Relaxed structures: LuPtSn2

In LuPtSn2, every Lu atom was replaced by Sc, Y or Gd. Each began in the structure of LuPtSn2, and the atoms and the lattice relaxed within its symmetry.

ScPtSn2 (P4/mmm), held on the lattice of LuPtSn2, relaxed in PBEsol (VASP):
{"group": "P4/mmm", "cell": {"a": 4.395, "c": 4.255}, "sites": [["Pt", "1c", 0.5, 0.5, 0], ["Sc", "1a", 0, 0, 0], ["Sn", "2e", 0, 0.5, 0.5]]}
